Relaxed structures: C12H4F4Cl2O2

In C12H4F4Cl2O2, every O atom was replaced by S, Se or Te. Each began in the structure of C12H4F4Cl2O2, and the atoms and the lattice relaxed within its symmetry.

C12H4F4Cl2O2 (P-1), relaxed in HSE06+D3 (VASP):
{"group": "P-1", "cell": {"a": 5.76, "b": 5.803, "c": 9.51, "alpha": 96.82, "beta": 97.89, "gamma": 95.99}, "sites": [["C", "2i", 0.2742, 0.9855, 0.9139], ["C", "2i", 0.2961, 0.5497, 0.4161], ["C", "2i", 0.3131, 0.8155, 0.9936], ["C", "2i", 0.3965, 0.3479, 0.3807], ["C", "2i", 0.4025, 0.7008, 0.537], ["C", "2i", 0.4581, 0.1823, 0.9153], ["Cl", "2i", 0.0472, 0.6078, 0.3163], ["F", "2i", 0.2989, 0.1972, 0.2654], ["F", "2i", 0.3096, 0.8958, 0.5757], ["H", "2i", 0.1087, 0.9862, 0.8446], ["H", "2i", 0.1818, 0.6682, 0.9942], ["O", "2i", 0.4214, 0.34, 0.8434]]}

C12H4F4Cl2O2 (P-1), relaxed in rVV10 (our DFT code):
{"group": "P-1", "cell": {"a": 5.628, "b": 5.746, "c": 9.354, "alpha": 96.29, "beta": 95.24, "gamma": 99.29}, "sites": [["C", "2i", 0.2661, 0.9636, 0.9174], ["C", "2i", 0.3011, 0.5604, 0.4172], ["C", "2i", 0.3166, 0.7943, 0.9986], ["C", "2i", 0.3943, 0.3558, 0.3744], ["C", "2i", 0.4095, 0.7032, 0.5443], ["C", "2i", 0.4456, 0.1808, 0.9142], ["Cl", "2i", 0.0551, 0.6315, 0.3179], ["F", "2i", 0.2941, 0.2113, 0.2525], ["F", "2i", 0.3219, 0.901, 0.5908], ["H", "2i", 0.0942, 0.948, 0.8505], ["H", "2i", 0.1887, 0.632, 0.0025], ["O", "2i", 0.3977, 0.3385, 0.8412]]}

C12H4F4Cl2O2 (P-1), relaxed in r2SCAN+D3(BJ)-ATM (our DFT code):
{"group": "P-1", "cell": {"a": 5.699, "b": 5.734, "c": 9.379, "alpha": 97.17, "beta": 96.55, "gamma": 96.29}, "sites": [["C", "2i", 0.0127, 0.7249, 0.0873], ["C", "2i", 0.1879, 0.4612, 0.9148], ["C", "2i", 0.1883, 0.6887, 0.0071], ["C", "2i", 0.2957, 0.5986, 0.4623], ["C", "2i", 0.3444, 0.3968, 0.3797], ["C", "2i", 0.4504, 0.7044, 0.584], ["Cl", "2i", 0.3927, 0.9567, 0.6842], ["F", "2i", 0.0981, 0.6918, 0.4231], ["F", "2i", 0.1909, 0.3001, 0.2641], ["H", "2i", 0.0104, 0.8896, 0.1573], ["H", "2i", 0.3384, 0.8218, 0.007], ["O", "2i", 0.3501, 0.4273, 0.8423]]}

C12H4F4Cl2Se2 (P-1), relaxed in r2SCAN+D3(BJ) (our DFT code):
{"group": "P-1", "cell": {"a": 5.952, "b": 7.433, "c": 7.74, "alpha": 70.58, "beta": 81.71, "gamma": 85.0}, "sites": [["C", "2i", 0.2777, 0.0406, 0.0633], ["C", "2i", 0.2895, 0.4404, 0.5924], ["C", "2i", 0.3358, 0.6323, 0.5388], ["C", "2i", 0.3358, 0.8654, 0.0377], ["C", "2i", 0.4412, 0.1764, 0.0261], ["C", "2i", 0.4515, 0.3093, 0.5538], ["Cl", "2i", 0.1362, 0.7938, 0.5864], ["F", "2i", 0.087, 0.38, 0.6808], ["F", "2i", 0.4003, 0.1277, 0.6042], ["H", "2i", 0.1029, 0.0697, 0.1127], ["H", "2i", 0.2043, 0.7642, 0.0663], ["Se", "2i", 0.3393, 0.4082, 0.0748]]}

C12H4F4Cl2Se2 (P-1), relaxed in r2SCAN+D3(BJ)-ATM (our DFT code):
{"group": "P-1", "cell": {"a": 5.986, "b": 7.436, "c": 7.765, "alpha": 70.81, "beta": 81.46, "gamma": 85.03}, "sites": [["C", "2i", 0.2785, 0.0411, 0.0628], ["C", "2i", 0.2903, 0.4404, 0.5923], ["C", "2i", 0.3359, 0.6322, 0.5383], ["C", "2i", 0.3361, 0.8658, 0.0371], ["C", "2i", 0.4417, 0.1764, 0.0263], ["C", "2i", 0.4521, 0.3094, 0.5542], ["Cl", "2i", 0.1368, 0.7936, 0.5855], ["F", "2i", 0.0886, 0.38, 0.6805], ["F", "2i", 0.4015, 0.1279, 0.6048], ["H", "2i", 0.1045, 0.0706, 0.1118], ["H", "2i", 0.2049, 0.7651, 0.0651], ["Se", "2i", 0.3406, 0.4078, 0.0758]]}
